Relaxed structures: BiSb

Films of BiSb with (010) faces were cut to different thicknesses. Each has the bulk's composition, and bare surfaces. Indices refer to the conventional cell of the ordered crystal (P21/m). On the hexagonal axes of the simpler crystal in which Sb and Bi aren't told apart, (010) is of the type {11-20}. The in-plane lattice was held at the bulk's, and all atoms relaxed.

The (010) surface of BiSb (P21/m), 8.9 Å film, relaxed in PBE (VASP):
8
Lattice="6.5399 -0.0232 0 -0.409 4.7484 0 0 0 19.7085" pbc="T T F"
Bi -0.127 3.45 6.475
Sb 2.857 3.366 6.742
Bi 6.355 1.046 8.445
Sb 3.335 0.903 8.513
Sb 2.796 3.822 11.196
Bi -0.224 3.679 11.263
Sb 3.274 1.359 12.967
Bi 6.258 1.275 13.234

The (010) surface of BiSb (P21/m), 13.4 Å film, relaxed in PBE (VASP):
12
Lattice="6.5399 -0.0232 0 -0.409 4.7484 0 0 0 24.1808" pbc="T T F"
Bi -0.138 3.483 6.366
Sb 2.824 3.311 6.796
Bi 6.334 1.096 8.349
Sb 3.322 0.828 8.591
Bi -0.171 3.549 11.085
Sb 2.815 3.642 11.166
Sb 3.316 1.084 13.015
Bi 6.302 1.176 13.096
Sb 2.809 3.898 15.59
Bi -0.203 3.629 15.832
Sb 3.307 1.414 17.385
Bi 6.269 1.243 17.815
